Relaxed structures: TiNb7

In TiNb7, one Nb atom in 28 (site 2 of 3) was replaced by Cr, Sn or Ta. All runs used one cell of 32 atoms, in which the atoms and the lattice relaxed.

TiNb7 (I4/mmm), relaxed in HISS:
{"group": "I4/mmm", "cell": {"a": 4.647, "c": 13.171}, "sites": [["Nb", "2b", 0, 0, 0.5], ["Nb", "4e", 0, 0, 0.247], ["Nb", "8g", 0, 0.5, 0.1277], ["Ti", "2a", 0, 0, 0]]}

Cr substituting for Nb (site 2 of 3) in TiNb7 (I4/mmm), 1 in 28, relaxed in r2SCAN:
{"group": "I4mm", "cell": {"a": 6.574, "c": 26.202}, "sites": [["Cr", "2a", 0, 0, 0.1267], ["Nb", "2a", 0, 0, 0.0012], ["Nb", "2a", 0, 0, 0.374], ["Nb", "2a", 0, 0, 0.501], ["Nb", "2a", 0, 0, 0.6263], ["Nb", "2a", 0, 0, 0.8737], ["Nb", "4b", 0, 0.5, 0.1237], ["Nb", "4b", 0, 0.5, 0.2497], ["Nb", "4b", 0, 0.5, 0.3762], ["Nb", "8c", 0.2432, 0.2432, 0.185], ["Nb", "8c", 0.2447, 0.2447, 0.0648], ["Nb", "8c", 0.2493, 0.2493, 0.8124], ["Nb", "8c", 0.2494, 0.2494, 0.4377], ["Ti", "2a", 0, 0, 0.2496], ["Ti", "2a", 0, 0, 0.7482], ["Ti", "4b", 0, 0.5, 0.0004]]}

Cr substituting for Nb (site 2 of 3) in TiNb7 (I4/mmm), 1 in 28, relaxed in PBEsol:
{"group": "I4mm", "cell": {"a": 6.51, "c": 25.937}, "sites": [["Cr", "2a", 0, 0, 0.1266], ["Nb", "2a", 0, 0, 0.0014], ["Nb", "2a", 0, 0, 0.3741], ["Nb", "2a", 0, 0, 0.501], ["Nb", "2a", 0, 0, 0.6262], ["Nb", "2a", 0, 0, 0.8738], ["Nb", "4b", 0, 0.5, 0.1239], ["Nb", "4b", 0, 0.5, 0.2497], ["Nb", "4b", 0, 0.5, 0.3761], ["Nb", "8c", 0.2438, 0.2438, 0.1853], ["Nb", "8c", 0.2452, 0.2452, 0.0645], ["Nb", "8c", 0.2495, 0.2495, 0.8122], ["Nb", "8c", 0.2496, 0.2496, 0.4378], ["Ti", "2a", 0, 0, 0.2492], ["Ti", "2a", 0, 0, 0.7483], ["Ti", "4b", 0, 0.5, 0.0003]]}

Cr substituting for Nb (site 2 of 3) in TiNb7 (I4/mmm), 1 in 28, relaxed in HSE06:
{"group": "I4mm", "cell": {"a": 6.549, "c": 26.174}, "sites": [["Cr", "2a", 0, 0, 0.1268], ["Nb", "2a", 0, 0, 0.0006], ["Nb", "2a", 0, 0, 0.374], ["Nb", "2a", 0, 0, 0.5007], ["Nb", "2a", 0, 0, 0.6267], ["Nb", "2a", 0, 0, 0.8729], ["Nb", "4b", 0, 0.5, 0.1234], ["Nb", "4b", 0, 0.5, 0.2499], ["Nb", "4b", 0, 0.5, 0.3765], ["Nb", "8c", 0.2414, 0.2414, 0.1844], ["Nb", "8c", 0.2439, 0.2439, 0.0654], ["Nb", "8c", 0.2488, 0.2488, 0.8126], ["Nb", "8c", 0.2488, 0.2488, 0.4374], ["Ti", "2a", 0, 0, 0.2512], ["Ti", "2a", 0, 0, 0.7481], ["Ti", "4b", 0, 0.5, 0.0001]]}

Cr substituting for Nb (site 2 of 3) in TiNb7 (I4/mmm), 1 in 28, relaxed in HISS:
{"group": "I4mm", "cell": {"a": 6.545, "c": 26.325}, "sites": [["Cr", "2a", 0, 0, 0.126], ["Nb", "2a", 0, 0, 0.3741], ["Nb", "2a", 0, 0, 0.5004], ["Nb", "2a", 0, 0, 0.6274], ["Nb", "2a", 0, 0, 0.8731], ["Nb", "2a", 0, 0, 0.9997], ["Nb", "4b", 0, 0.5, 0.1235], ["Nb", "4b", 0, 0.5, 0.2498], ["Nb", "4b", 0, 0.5, 0.3761], ["Nb", "8c", 0.2405, 0.2405, 0.1841], ["Nb", "8c", 0.2422, 0.2422, 0.0659], ["Nb", "8c", 0.2481, 0.2481, 0.8131], ["Nb", "8c", 0.2486, 0.2486, 0.4369], ["Ti", "2a", 0, 0, 0.2524], ["Ti", "2a", 0, 0, 0.7475], ["Ti", "4b", 0, 0.5, 0.0003]]}

Sn substituting for Nb (site 2 of 3) in TiNb7 (I4/mmm), 1 in 28, relaxed in r2SCAN:
{"group": "I4mm", "cell": {"a": 6.608, "c": 26.398}, "sites": [["Nb", "2a", 0, 0, 0.0007], ["Nb", "2a", 0, 0, 0.3739], ["Nb", "2a", 0, 0, 0.4967], ["Nb", "2a", 0, 0, 0.6267], ["Nb", "2a", 0, 0, 0.8725], ["Nb", "4b", 0, 0.5, 0.1239], ["Nb", "4b", 0, 0.5, 0.2495], ["Nb", "4b", 0, 0.5, 0.3764], ["Nb", "8c", 0.2404, 0.2404, 0.5612], ["Nb", "8c", 0.2436, 0.2436, 0.6884], ["Nb", "8c", 0.2492, 0.2492, 0.9369], ["Nb", "8c", 0.2492, 0.2492, 0.3134], ["Sn", "2a", 0, 0, 0.1238], ["Ti", "2a", 0, 0, 0.2518], ["Ti", "2a", 0, 0, 0.7541], ["Ti", "4b", 0, 0.5, 0.0002]]}

Sn substituting for Nb (site 2 of 3) in TiNb7 (I4/mmm), 1 in 28, relaxed in PBEsol:
{"group": "I4mm", "cell": {"a": 6.537, "c": 26.172}, "sites": [["Nb", "2a", 0, 0, 0.001], ["Nb", "2a", 0, 0, 0.3739], ["Nb", "2a", 0, 0, 0.4966], ["Nb", "2a", 0, 0, 0.6265], ["Nb", "2a", 0, 0, 0.8731], ["Nb", "4b", 0, 0.5, 0.1241], ["Nb", "4b", 0, 0.5, 0.2497], ["Nb", "4b", 0, 0.5, 0.3762], ["Nb", "8c", 0.2412, 0.2412, 0.5612], ["Nb", "8c", 0.2436, 0.2436, 0.6885], ["Nb", "8c", 0.2488, 0.2488, 0.9371], ["Nb", "8c", 0.2492, 0.2492, 0.3131], ["Sn", "2a", 0, 0, 0.1241], ["Ti", "2a", 0, 0, 0.2511], ["Ti", "2a", 0, 0, 0.754], ["Ti", "4b", 0, 0.5, 0.0002]]}

Sn substituting for Nb (site 2 of 3) in TiNb7 (I4/mmm), 1 in 28, relaxed in HSE06:
{"group": "I4mm", "cell": {"a": 6.595, "c": 26.262}, "sites": [["Nb", "2a", 0, 0, 0.0001], ["Nb", "2a", 0, 0, 0.3738], ["Nb", "2a", 0, 0, 0.4965], ["Nb", "2a", 0, 0, 0.6269], ["Nb", "2a", 0, 0, 0.8714], ["Nb", "4b", 0, 0.5, 0.1236], ["Nb", "4b", 0, 0.5, 0.2491], ["Nb", "4b", 0, 0.5, 0.3768], ["Nb", "8c", 0.2385, 0.2385, 0.561], ["Nb", "8c", 0.243, 0.243, 0.6885], ["Nb", "8c", 0.2494, 0.2494, 0.3139], ["Nb", "8c", 0.2498, 0.2498, 0.9366], ["Sn", "2a", 0, 0, 0.1232], ["Ti", "2a", 0, 0, 0.2531], ["Ti", "2a", 0, 0, 0.7543], ["Ti", "4b", 0, 0.5, 0.0006]]}

Sn substituting for Nb (site 2 of 3) in TiNb7 (I4/mmm), 1 in 28, relaxed in HISS:
{"group": "I4mm", "cell": {"a": 6.599, "c": 26.29}, "sites": [["Nb", "2a", 0, 0, 0.0001], ["Nb", "2a", 0, 0, 0.3733], ["Nb", "2a", 0, 0, 0.4965], ["Nb", "2a", 0, 0, 0.6267], ["Nb", "2a", 0, 0, 0.8719], ["Nb", "4b", 0, 0.5, 0.1236], ["Nb", "4b", 0, 0.5, 0.2491], ["Nb", "4b", 0, 0.5, 0.3772], ["Nb", "8c", 0.2374, 0.2374, 0.5611], ["Nb", "8c", 0.2438, 0.2438, 0.6883], ["Nb", "8c", 0.249, 0.249, 0.3142], ["Nb", "8c", 0.2496, 0.2496, 0.9366], ["Sn", "2a", 0, 0, 0.1226], ["Ti", "2a", 0, 0, 0.2534], ["Ti", "2a", 0, 0, 0.7543], ["Ti", "4b", 0, 0.5, 0.0004]]}

Ta substituting for Nb (site 2 of 3) in TiNb7 (I4/mmm), 1 in 28, relaxed in r2SCAN:
{"group": "I4mm", "cell": {"a": 6.605, "c": 26.261}, "sites": [["Nb", "2a", 0, 0, 0.0007], ["Nb", "2a", 0, 0, 0.3737], ["Nb", "2a", 0, 0, 0.4998], ["Nb", "2a", 0, 0, 0.6262], ["Nb", "2a", 0, 0, 0.8738], ["Nb", "4b", 0, 0.5, 0.1237], ["Nb", "4b", 0, 0.5, 0.2502], ["Nb", "4b", 0, 0.5, 0.3763], ["Nb", "8c", 0.2492, 0.2492, 0.6871], ["Nb", "8c", 0.2495, 0.2495, 0.563], ["Nb", "8c", 0.2496, 0.2496, 0.313], ["Nb", "8c", 0.2497, 0.2497, 0.9369], ["Ta", "2a", 0, 0, 0.1264], ["Ti", "2a", 0, 0, 0.2489], ["Ti", "2a", 0, 0, 0.7503], ["Ti", "4b", 0, 0.5, 0.4998]]}

Ta substituting for Nb (site 2 of 3) in TiNb7 (I4/mmm), 1 in 28, relaxed in PBEsol:
{"group": "I4mm", "cell": {"a": 6.543, "c": 25.982}, "sites": [["Nb", "2a", 0, 0, 0.0006], ["Nb", "2a", 0, 0, 0.3738], ["Nb", "2a", 0, 0, 0.4997], ["Nb", "2a", 0, 0, 0.6261], ["Nb", "2a", 0, 0, 0.874], ["Nb", "4b", 0, 0.5, 0.1239], ["Nb", "4b", 0, 0.5, 0.2502], ["Nb", "4b", 0, 0.5, 0.3762], ["Nb", "8c", 0.2493, 0.2493, 0.6873], ["Nb", "8c", 0.2495, 0.2495, 0.5628], ["Nb", "8c", 0.2497, 0.2497, 0.3129], ["Nb", "8c", 0.2497, 0.2497, 0.9371], ["Ta", "2a", 0, 0, 0.1263], ["Ti", "2a", 0, 0, 0.2491], ["Ti", "2a", 0, 0, 0.7504], ["Ti", "4b", 0, 0.5, 0.4998]]}

Ta substituting for Nb (site 2 of 3) in TiNb7 (I4/mmm), 1 in 28, relaxed in HSE06:
{"group": "I4mm", "cell": {"a": 6.582, "c": 26.206}, "sites": [["Nb", "2a", 0, 0, 0.0009], ["Nb", "2a", 0, 0, 0.3734], ["Nb", "2a", 0, 0, 0.4999], ["Nb", "2a", 0, 0, 0.6264], ["Nb", "2a", 0, 0, 0.8735], ["Nb", "4b", 0, 0.5, 0.1234], ["Nb", "4b", 0, 0.5, 0.2504], ["Nb", "4b", 0, 0.5, 0.3767], ["Nb", "8c", 0.2486, 0.2486, 0.6868], ["Nb", "8c", 0.2491, 0.2491, 0.5633], ["Nb", "8c", 0.2495, 0.2495, 0.3134], ["Nb", "8c", 0.2496, 0.2496, 0.9365], ["Ta", "2a", 0, 0, 0.127], ["Ti", "2a", 0, 0, 0.2484], ["Ti", "2a", 0, 0, 0.7504], ["Ti", "4b", 0, 0.5, 0.4997]]}

Ta substituting for Nb (site 2 of 3) in TiNb7 (I4/mmm), 1 in 28, relaxed in HISS:
{"group": "I4mm", "cell": {"a": 6.576, "c": 26.331}, "sites": [["Nb", "2a", 0, 0, 0.001], ["Nb", "2a", 0, 0, 0.3736], ["Nb", "2a", 0, 0, 0.4999], ["Nb", "2a", 0, 0, 0.6261], ["Nb", "2a", 0, 0, 0.8736], ["Nb", "4b", 0, 0.5, 0.1236], ["Nb", "4b", 0, 0.5, 0.2504], ["Nb", "4b", 0, 0.5, 0.3766], ["Nb", "8c", 0.248, 0.248, 0.6864], ["Nb", "8c", 0.2486, 0.2486, 0.5637], ["Nb", "8c", 0.2491, 0.2491, 0.3138], ["Nb", "8c", 0.2494, 0.2494, 0.9361], ["Ta", "2a", 0, 0, 0.1272], ["Ti", "2a", 0, 0, 0.2478], ["Ti", "2a", 0, 0, 0.7507], ["Ti", "4b", 0, 0.5, 0.4996]]}
